Relaxed structures: Sn2HfSiO6

In Sn2HfSiO6, every Hf atom was replaced by Ti, Ge, Zr or Mo. Each began in the structure of Sn2HfSiO6, and the atoms and the lattice relaxed within its symmetry.

Sn2TiSiO6 (R3), relaxed in rVV10:
{"group": "R3", "cell": {"a": 4.992, "c": 20.641}, "sites": [["O", "9b", 0.0221, 0.3095, 0.3829], ["O", "9b", 0.0227, 0.7123, 0.2836], ["Si", "3a", 0, 0, 0.3331], ["Sn", "3a", 0, 0, 0.1064], ["Sn", "3a", 0, 0, 0.8939], ["Ti", "3a", 0, 0, 0.6671]]}

Sn2GeSiO6 (R3), relaxed in r2SCAN+rVV10:
{"group": "R3", "cell": {"a": 4.812, "c": 20.863}, "sites": [["Ge", "3a", 0, 0, 0.6668], ["O", "9b", 0.0137, 0.6394, 0.9518], ["O", "9b", 0.0146, 0.3746, 0.0482], ["Si", "3a", 0, 0, 0.3333], ["Sn", "3a", 0, 0, 0.1049], ["Sn", "3a", 0, 0, 0.8951]]}

Sn2GeSiO6 (R3), relaxed in rVV10:
{"group": "R3", "cell": {"a": 4.921, "c": 20.881}, "sites": [["Ge", "3a", 0, 0, 0.6667], ["O", "9b", 0.0155, 0.6372, 0.9509], ["O", "9b", 0.0163, 0.3786, 0.0491], ["Si", "3a", 0, 0, 0.3333], ["Sn", "3a", 0, 0, 0.1059], ["Sn", "3a", 0, 0, 0.8942]]}

Sn2ZrSiO6 (R3), relaxed in rVV10 (doubtful: two programs disagree under rVV10):
{"group": "R3", "cell": {"a": 5.186, "c": 20.245}, "sites": [["O", "9b", 0.0474, 0.6752, 0.385], ["O", "9b", 0.0474, 0.3737, 0.2821], ["Si", "3a", 0, 0, 0.6669], ["Sn", "3a", 0, 0, 0.1071], ["Sn", "3a", 0, 0, 0.8921], ["Zr", "3a", 0, 0, 0.3328]]}

Sn2TiSiO6 (R3), held on the lattice of Sn2HfSiO6, relaxed in r2SCAN+rVV10 (doubtful: two programs disagree under rVV10):
{"group": "R3", "cell": {"a": 5.065, "c": 20.39}, "sites": [["O", "9b", 0.0453, 0.6882, 0.3819], ["O", "9b", 0.0458, 0.3578, 0.2849], ["Si", "3a", 0, 0, 0.6669], ["Sn", "3a", 0, 0, 0.1026], ["Sn", "3a", 0, 0, 0.8971], ["Ti", "3a", 0, 0, 0.3329]]}

Sn2TiSiO6 (R3), held on the lattice of Sn2HfSiO6, relaxed in rVV10 (doubtful: two programs disagree under rVV10):
{"group": "R3", "cell": {"a": 5.167, "c": 20.309}, "sites": [["O", "9b", 0.0233, 0.6414, 0.9505], ["O", "9b", 0.0237, 0.3824, 0.0494], ["Si", "3a", 0, 0, 0.3332], ["Sn", "3a", 0, 0, 0.1043], ["Sn", "3a", 0, 0, 0.896], ["Ti", "3a", 0, 0, 0.667]]}
